Computed properties of HfMoTiN3 (Imm2)

This crystal was built from HfZrTiN3 (Imm2; itself made from TiN by substitution) by replacing Zr by Mo.

We optimised the atoms and lattice with plane-wave PBE in Quantum ESPRESSO, keeping the symmetry. For comparison we relaxed it with the machine-learned potential SevenNet-0.

Computing times, on virtual CPUs of a shared server
Method | k-points | One run
PBE (Quantum ESPRESSO) | 12×12×12 | 2 min on 8 CPUs
SevenNet-0 | n/a | under 1 s on 1 CPU
One run is the wall time to compute the 6-atom cell from scratch, at fixed geometry with those k-points, plus any analysis of its bands, orbitals and charges, which differs between methods.

A machine-learned potential finds that this structure, once disturbed, distorts and gains at least 20 meV per atom. The density of states is a broadened average over interpolated bands, and can be 20% or more from the value at the Fermi level itself.

{"space_group": "Imm2 (No. 44)", "abc_angstrom": [3.081, 4.372, 9.405], "angles": [90, 90, 90], "sites": [["N", "2b", 0.5, 0, 0.1713], ["N", "2b", 0, 0.5, 0.3243], ["N", "2b", 0, 0.5, 0.0026], ["Ti", "2a", 0, 0, 0.6551], ["Mo", "2a", 0, 0, 0.0093], ["Hf", "2a", 0, 0, 0.3373]]}

At 0 K, SevenNet-0 finds it unstable, with imaginary vibration at the zone centre (down to 100i cm⁻¹).

Property | PBE | SevenNet-0
Formation energy (eV/atom) | −1.222 | −1.269
Volume per atom (Å³) | 10.56 | 10.47
Density of states at E_F (states/eV per atom) | 0.40 | n/a

It has no band gap in PBE, and the states at the Fermi level are mainly Mo d and Ti d.